Relaxed structures: Mg2CdHgSe4

In Mg2CdHgSe4, one Hg atom in 4 was replaced by Ga, Au or Bi. All runs used one cell of 32 atoms, in which the atoms and the lattice relaxed.

Mg2CdHgSe4 (I-42m), relaxed in SG4 (VASP):
{"group": "I-42m", "cell": {"a": 6.052, "c": 11.911}, "sites": [["Cd", "2b", 0, 0, 0.5], ["Hg", "2a", 0, 0, 0], ["Mg", "4d", 0, 0.5, 0.25], ["Se", "8i", 0.2484, 0.2484, 0.3692]]}

Mg2CdHgSe4 (I-42m), relaxed in r2SCAN+rVV10 (our DFT code):
{"group": "I-42m", "cell": {"a": 6.049, "c": 11.941}, "sites": [["Cd", "2b", 0, 0, 0.5], ["Hg", "2a", 0, 0, 0], ["Mg", "4d", 0, 0.5, 0.25], ["Se", "8i", 0.2481, 0.2481, 0.3686]]}

Mg2CdHgSe4 (I-42m), relaxed in r2SCAN0 (our DFT code):
{"group": "I-42m", "cell": {"a": 6.042, "c": 11.97}, "sites": [["Cd", "2b", 0, 0, 0.5], ["Hg", "2a", 0, 0, 0], ["Mg", "4d", 0, 0.5, 0.25], ["Se", "8i", 0.2488, 0.2488, 0.3691]]}

Ga substituting for Hg in Mg2CdHgSe4 (I-42m), 1 in 4, relaxed in r2SCAN (our DFT code):
{"group": "I-4m2", "cell": {"a": 8.597, "c": 23.887}, "sites": [["Cd", "4e", 0, 0, 0.2535], ["Cd", "4f", 0, 0.5, 0.0004], ["Ga", "2a", 0, 0, 0], ["Hg", "2b", 0, 0, 0.5], ["Hg", "2c", 0, 0.5, 0.25], ["Hg", "2d", 0, 0.5, 0.75], ["Mg", "16j", 0.2467, 0.2488, 0.1245], ["Se", "8i", 0, 0.2391, 0.9389], ["Se", "8i", 0, 0.2446, 0.1852], ["Se", "8i", 0, 0.2519, 0.6818], ["Se", "8i", 0, 0.2528, 0.434]]}

Ga substituting for Hg in Mg2CdHgSe4 (I-42m), 1 in 4, relaxed in PBEsol (our DFT code):
{"group": "I-4m2", "cell": {"a": 8.558, "c": 23.747}, "sites": [["Cd", "4e", 0, 0, 0.2537], ["Cd", "4f", 0, 0.5, 0.0006], ["Ga", "2a", 0, 0, 0], ["Hg", "2b", 0, 0, 0.5], ["Hg", "2c", 0, 0.5, 0.25], ["Hg", "2d", 0, 0.5, 0.75], ["Mg", "16j", 0.2465, 0.2488, 0.1246], ["Se", "8i", 0, 0.2393, 0.9394], ["Se", "8i", 0, 0.2447, 0.186], ["Se", "8i", 0, 0.2523, 0.6824], ["Se", "8i", 0, 0.2523, 0.4346]]}

Ga substituting for Hg in Mg2CdHgSe4 (I-42m), 1 in 4, relaxed in r2SCAN+rVV10 (our DFT code):
{"group": "I-4m2", "cell": {"a": 8.563, "c": 23.753}, "sites": [["Cd", "4e", 0, 0, 0.2538], ["Cd", "4f", 0, 0.5, 0.0003], ["Ga", "2a", 0, 0, 0], ["Hg", "2b", 0, 0, 0.5], ["Hg", "2c", 0, 0.5, 0.25], ["Hg", "2d", 0, 0.5, 0.75], ["Mg", "16j", 0.2466, 0.2486, 0.1245], ["Se", "8i", 0, 0.2391, 0.9389], ["Se", "8i", 0, 0.2444, 0.1854], ["Se", "8i", 0, 0.2522, 0.6817], ["Se", "8i", 0, 0.2527, 0.434]]}

Au substituting for Hg in Mg2CdHgSe4 (I-42m), 1 in 4, spin-polarized, relaxed in r2SCAN (our DFT code):
{"group": "I-4m2", "cell": {"a": 8.514, "c": 24.247}, "sites": [["Au", "2a", 0, 0, 0], ["Cd", "4e", 0, 0, 0.2509], ["Cd", "4f", 0, 0.5, 0.5008], ["Hg", "2b", 0, 0, 0.5], ["Hg", "2c", 0, 0.5, 0.25], ["Hg", "2d", 0, 0.5, 0.75], ["Mg", "16j", 0.2488, 0.249, 0.1246], ["Se", "8i", 0, 0.2454, 0.9358], ["Se", "8i", 0, 0.2473, 0.1846], ["Se", "8i", 0, 0.249, 0.6837], ["Se", "8i", 0, 0.2526, 0.4345]]}

Au substituting for Hg in Mg2CdHgSe4 (I-42m), 1 in 4, spin-polarized, relaxed in PBEsol (our DFT code):
{"group": "I-4m2", "cell": {"a": 8.479, "c": 24.076}, "sites": [["Au", "2a", 0, 0, 0], ["Cd", "4e", 0, 0, 0.2509], ["Cd", "4f", 0, 0.5, 0.501], ["Hg", "2b", 0, 0, 0.5], ["Hg", "2c", 0, 0.5, 0.25], ["Hg", "2d", 0, 0.5, 0.75], ["Mg", "16j", 0.2487, 0.2488, 0.8755], ["Se", "8i", 0, 0.2445, 0.9367], ["Se", "8i", 0, 0.2474, 0.1852], ["Se", "8i", 0, 0.2491, 0.6843], ["Se", "8i", 0, 0.2526, 0.4352]]}

Au substituting for Hg in Mg2CdHgSe4 (I-42m), 1 in 4, spin-polarized, relaxed in r2SCAN+rVV10 (our DFT code):
{"group": "I-4m2", "cell": {"a": 8.475, "c": 24.144}, "sites": [["Au", "2a", 0, 0, 0], ["Cd", "4e", 0, 0, 0.2509], ["Cd", "4f", 0, 0.5, 0.5009], ["Hg", "2b", 0, 0, 0.5], ["Hg", "2c", 0, 0.5, 0.25], ["Hg", "2d", 0, 0.5, 0.75], ["Mg", "16j", 0.2488, 0.2489, 0.1245], ["Se", "8i", 0, 0.2453, 0.9359], ["Se", "8i", 0, 0.2473, 0.1846], ["Se", "8i", 0, 0.2491, 0.6837], ["Se", "8i", 0, 0.2526, 0.4345]]}

Bi substituting for Hg in Mg2CdHgSe4 (I-42m), 1 in 4, relaxed in r2SCAN (our DFT code):
{"group": "I-4m2", "cell": {"a": 8.688, "c": 24.066}, "sites": [["Bi", "2a", 0, 0, 0], ["Cd", "4e", 0, 0, 0.2481], ["Cd", "4f", 0, 0.5, 0.0039], ["Hg", "2b", 0, 0, 0.5], ["Hg", "2c", 0, 0.5, 0.25], ["Hg", "2d", 0, 0.5, 0.75], ["Mg", "16j", 0.2451, 0.2474, 0.3728], ["Se", "8i", 0, 0.2452, 0.6857], ["Se", "8i", 0, 0.248, 0.1834], ["Se", "8i", 0, 0.2509, 0.4335], ["Se", "8i", 0, 0.2671, 0.9311]]}

Bi substituting for Hg in Mg2CdHgSe4 (I-42m), 1 in 4, relaxed in PBEsol (our DFT code):
{"group": "I-4m2", "cell": {"a": 8.65, "c": 23.904}, "sites": [["Bi", "2a", 0, 0, 0], ["Cd", "4e", 0, 0, 0.2483], ["Cd", "4f", 0, 0.5, 0.004], ["Hg", "2b", 0, 0, 0.5], ["Hg", "2c", 0, 0.5, 0.25], ["Hg", "2d", 0, 0.5, 0.75], ["Mg", "16j", 0.2447, 0.2477, 0.3727], ["Se", "8i", 0, 0.2457, 0.6863], ["Se", "8i", 0, 0.2485, 0.1842], ["Se", "8i", 0, 0.2503, 0.4343], ["Se", "8i", 0, 0.2676, 0.9314]]}

Bi substituting for Hg in Mg2CdHgSe4 (I-42m), 1 in 4, relaxed in SG4 (VASP):
{"group": "I-4m2", "cell": {"a": 8.653, "c": 23.867}, "sites": [["Bi", "2a", 0, 0, 0], ["Cd", "4e", 0, 0, 0.2483], ["Cd", "4f", 0, 0.5, 0.0045], ["Hg", "2b", 0, 0, 0.5], ["Hg", "2c", 0, 0.5, 0.25], ["Hg", "2d", 0, 0.5, 0.75], ["Mg", "16j", 0.2452, 0.2477, 0.3728], ["Se", "8i", 0, 0.2461, 0.686], ["Se", "8i", 0, 0.2486, 0.1839], ["Se", "8i", 0, 0.2497, 0.4338], ["Se", "8i", 0, 0.2675, 0.9315]]}

Bi substituting for Hg in Mg2CdHgSe4 (I-42m), 1 in 4, relaxed in r2SCAN+rVV10 (our DFT code):
{"group": "I-4m2", "cell": {"a": 8.653, "c": 23.919}, "sites": [["Bi", "2a", 0, 0, 0], ["Cd", "4e", 0, 0, 0.2478], ["Cd", "4f", 0, 0.5, 0.0039], ["Hg", "2b", 0, 0, 0.5], ["Hg", "2c", 0, 0.5, 0.25], ["Hg", "2d", 0, 0.5, 0.75], ["Mg", "16j", 0.2452, 0.2471, 0.3728], ["Se", "8i", 0, 0.245, 0.686], ["Se", "8i", 0, 0.2486, 0.1833], ["Se", "8i", 0, 0.2506, 0.4336], ["Se", "8i", 0, 0.2678, 0.9309]]}

Bi substituting for Hg in Mg2CdHgSe4 (I-42m), 1 in 4, relaxed in HSE06 (our DFT code):
{"group": "I-4m2", "cell": {"a": 8.692, "c": 24.101}, "sites": [["Bi", "2a", 0, 0, 0], ["Cd", "4e", 0, 0, 0.2481], ["Cd", "4f", 0, 0.5, 0.0043], ["Hg", "2b", 0, 0, 0.5], ["Hg", "2c", 0, 0.5, 0.25], ["Hg", "2d", 0, 0.5, 0.75], ["Mg", "16j", 0.2457, 0.2475, 0.3729], ["Se", "8i", 0, 0.2467, 0.6861], ["Se", "8i", 0, 0.2488, 0.1837], ["Se", "8i", 0, 0.2499, 0.4335], ["Se", "8i", 0, 0.2673, 0.9317]]}
